Relaxed structures: HfWO5

One point defect at a time was put into HfWO5: O vacancy (next to 2 Hf and 1 W); Hf interstitial; Xe interstitial. The perfect cell has 28 atoms. Its lattice was held, and the atoms relaxed.

HfWO5 (C2/m), relaxed in r2SCAN (VASP):
{"group": "C2/m", "cell": {"a": 7.713, "b": 7.797, "c": 6.844, "beta": 106.87}, "sites": [["Hf", "4i", 0.0721, 0, 0.7909], ["O", "2c", 0, 0, 0.5], ["O", "2d", 0, 0.5, 0.5], ["O", "4i", 0.1488, 0.5, 0.1239], ["O", "4i", 0.1712, 0, 0.1346], ["O", "8j", 0.0674, 0.2634, 0.7968], ["W", "4i", 0.0722, 0.5, 0.7912]]}

HfWO5 (C2/m), relaxed in PBEsol (VASP):
{"group": "C2/m", "cell": {"a": 7.711, "b": 7.798, "c": 6.831, "beta": 106.97}, "sites": [["Hf", "4i", 0.0722, 0, 0.7918], ["O", "2c", 0, 0, 0.5], ["O", "2d", 0, 0.5, 0.5], ["O", "4i", 0.149, 0.5, 0.1225], ["O", "4i", 0.1715, 0, 0.1354], ["O", "8j", 0.0655, 0.2631, 0.7963], ["W", "4i", 0.0721, 0.5, 0.7918]]}

HfWO5 (C2/m), relaxed in LDA (SIESTA):
{"group": "C2/m", "cell": {"a": 7.652, "b": 7.751, "c": 6.793, "beta": 107.04}, "sites": [["Hf", "4i", 0.0721, 0, 0.7921], ["O", "2c", 0, 0, 0.5], ["O", "2d", 0, 0.5, 0.5], ["O", "4i", 0.1489, 0.5, 0.1213], ["O", "4i", 0.1715, 0, 0.1347], ["O", "8j", 0.0646, 0.2628, 0.7973], ["W", "4i", 0.0716, 0.5, 0.7917]]}

A neutral O vacancy (next to 2 Hf and 1 W) in HfWO5 (C2/m), 28-atom cell, relaxed in r2SCAN (VASP):
27
Lattice="7.7127 0 -0.0326 0 7.7974 0 -1.8424 -3.8987 6.557" pbc="T T T"
O 3.02 0 0.748
O 2.823 3.899 0.838
O 6.796 3.899 0.787
O 6.737 0 0.868
O 0.949 2.041 1.231
O 0.949 5.757 1.231
Hf 1.09 0 1.391
W 4.92 0 1.405
O 4.824 1.839 1.356
W 0.966 3.899 1.392
Hf 4.811 3.899 1.365
O 4.824 5.958 1.356
O 0.984 3.899 3.201
O 1.312 0 3.267
O 4.844 0 3.306
O 4.838 3.899 3.288
O 0.807 -2.079 5.109
O 0.807 2.079 5.109
O 4.959 -1.868 5.243
Hf 1.021 0 5.171
W 4.901 0 5.205
O 4.959 1.868 5.243
W 1.058 3.899 5.223
Hf 4.793 3.899 5.184
O -0.966 0 5.669
O 3.033 0 5.684
O 2.92 3.899 5.803

A neutral O vacancy (next to 2 Hf and 1 W) in HfWO5 (C2/m), 28-atom cell, relaxed in PBEsol (VASP):
27
Lattice="7.7107 0 -0.0277 0 7.7982 0 -1.8378 -3.8991 6.54" pbc="T T T"
O 3.011 0 0.718
O 2.826 3.899 0.844
O 6.787 3.899 0.784
O 6.731 0 0.876
O 0.935 2.037 1.23
O 0.935 5.761 1.23
Hf 1.086 0 1.388
W 4.915 0 1.407
O 4.797 1.84 1.354
W 0.969 3.899 1.376
Hf 4.817 3.899 1.367
O 4.797 5.958 1.354
O 1.02 3.899 3.195
O 1.329 0 3.264
O 4.831 0 3.305
O 4.957 3.899 3.288
O 0.788 -2.08 5.091
O 0.788 2.08 5.091
O 4.959 -1.869 5.238
Hf 1.018 0 5.167
W 4.894 0 5.206
O 4.959 1.869 5.238
W 1.067 3.899 5.201
Hf 4.808 3.899 5.183
O -0.962 0 5.678
O 3.026 0 5.676
O 2.918 3.899 5.773

A neutral Hf interstitial in HfWO5 (C2/m), 28-atom cell, relaxed in r2SCAN (VASP):
29
Lattice="7.7127 0 -0.0326 0 7.7974 0 -1.8424 -3.8987 6.557" pbc="T T T"
O 2.888 0.266 0.628
O 2.928 3.602 0.664
O 6.805 4.15 0.825
O 6.715 -0.233 0.916
W 1.021 3.733 1.212
Hf 0.978 -0.015 1.267
Hf 4.823 4.023 1.311
O 1.323 5.74 1.347
W 4.82 0.127 1.36
O 4.964 1.926 1.41
O 0.766 1.986 1.573
O 4.194 5.977 1.621
Hf 2.519 5.545 3.025
O 1.684 -0.272 3.148
O 1.057 4.025 3.214
O 4.848 0.031 3.28
O 4.126 4.094 3.295
O 1.553 -2.046 4.904
O 0.906 2.035 4.99
Hf 1.143 -0.026 5.117
O 5.162 1.925 5.092
O 4.659 -1.792 5.247
W 4.898 0.077 5.168
W 1.05 3.822 5.215
Hf 4.832 3.907 5.179
O -0.869 4.135 5.621
O -0.849 -0.162 5.715
O 3.003 0.36 5.748
O 2.942 3.677 5.877

A neutral Hf interstitial in HfWO5 (C2/m), 28-atom cell, relaxed in PBEsol (VASP):
29
Lattice="7.7107 0 -0.0277 0 7.7982 0 -1.8378 -3.8991 6.54" pbc="T T T"
O 2.915 0.262 0.643
O 2.917 3.608 0.644
O 6.803 4.137 0.824
O 6.701 -0.21 0.952
W 1.023 3.752 1.214
Hf 0.99 -0.017 1.255
Hf 4.81 3.969 1.318
O 1.314 5.742 1.331
W 4.826 0.084 1.371
O 4.942 1.918 1.405
O 0.794 1.982 1.521
O 4.198 5.978 1.639
Hf 2.507 5.53 3.025
O 1.7 -0.273 3.137
O 1.038 4.008 3.2
O 4.865 0.052 3.289
O 4.125 4.08 3.283
O 1.52 -2.037 4.89
O 0.94 2.037 4.984
Hf 1.137 0.004 5.097
O 5.139 1.947 5.103
O 4.664 -1.794 5.22
W 4.901 0.104 5.176
W 1.069 3.846 5.206
Hf 4.833 3.953 5.166
O -0.854 4.112 5.62
O -0.867 -0.153 5.686
O 3.022 0.323 5.726
O 2.953 3.68 5.87

A neutral Hf interstitial in HfWO5 (C2/m), 28-atom cell, relaxed in LDA (SIESTA):
29
Lattice="7.6517 0 -0.0203 0 7.7511 0 -1.8175 -3.8755 6.4997" pbc="T T T"
O 2.895 0.271 0.644
O 2.896 3.566 0.644
O 6.759 4.118 0.808
O 6.646 -0.224 0.937
W 1.022 3.723 1.215
Hf 0.981 -0.018 1.256
Hf 4.782 3.944 1.315
O 1.309 5.702 1.325
W 4.789 0.082 1.362
O 4.922 1.909 1.38
O 0.759 1.964 1.53
O 4.155 5.941 1.638
Hf 2.5 5.498 3.014
O 1.709 -0.268 3.124
O 1.04 3.981 3.188
O 4.83 0.061 3.266
O 4.095 4.043 3.264
O 1.53 -2.024 4.873
O 0.911 2.023 4.965
Hf 1.128 0.008 5.068
W 4.866 0.111 5.148
O 5.132 1.941 5.07
Hf 4.805 3.933 5.139
O 4.604 -1.78 5.177
W 1.066 3.827 5.177
O -0.839 4.111 5.598
O -0.863 -0.172 5.662
O 3.003 0.35 5.696
O 2.932 3.636 5.837

A neutral Xe interstitial in HfWO5 (C2/m), 28-atom cell, relaxed in r2SCAN (VASP):
{"group": "P-1", "cell": {"a": 7.713, "b": 7.797, "c": 7.848, "alpha": 119.79, "beta": 103.79, "gamma": 90.0}, "sites": [["Hf", "2i", 0.1732, 0.1052, 0.2165], ["Hf", "2i", 0.3203, 0.3893, 0.7931], ["O", "2i", 0.0906, 0.4574, 0.8856], ["O", "2i", 0.1035, 0.9167, 0.8776], ["O", "2i", 0.1433, 0.8382, 0.2115], ["O", "2i", 0.1761, 0.3598, 0.1991], ["O", "2i", 0.2031, 0.2664, 0.5063], ["O", "2i", 0.2305, 0.7378, 0.5062], ["O", "2i", 0.3078, 0.1355, 0.8127], ["O", "2i", 0.3455, 0.6606, 0.809], ["O", "2i", 0.3932, 0.5753, 0.138], ["O", "2i", 0.4151, 0.0575, 0.1293], ["W", "2i", 0.1706, 0.6007, 0.2102], ["W", "2i", 0.3186, 0.8891, 0.7982], ["Xe", "1f", 0.5, 0, 0.5]]}

A neutral Xe interstitial in HfWO5 (C2/m), 28-atom cell, relaxed in PBEsol (VASP):
{"group": "P-1", "cell": {"a": 7.711, "b": 7.798, "c": 7.833, "alpha": 119.85, "beta": 103.75, "gamma": 90.0}, "sites": [["Hf", "2i", 0.1738, 0.1115, 0.2157], ["Hf", "2i", 0.3211, 0.4043, 0.7934], ["O", "2i", 0.091, 0.4294, 0.886], ["O", "2i", 0.1031, 0.9597, 0.8767], ["O", "2i", 0.144, 0.3731, 0.2117], ["O", "2i", 0.1748, 0.8401, 0.1999], ["O", "2i", 0.2034, 0.2398, 0.5062], ["O", "2i", 0.2319, 0.7676, 0.5061], ["O", "2i", 0.3094, 0.6771, 0.813], ["O", "2i", 0.3452, 0.1485, 0.8086], ["O", "2i", 0.3933, 0.5633, 0.1382], ["O", "2i", 0.4147, 0.0711, 0.1285], ["W", "2i", 0.1706, 0.6094, 0.2097], ["W", "2i", 0.319, 0.9091, 0.7985], ["Xe", "1h", 0.5, 0.5, 0.5]]}
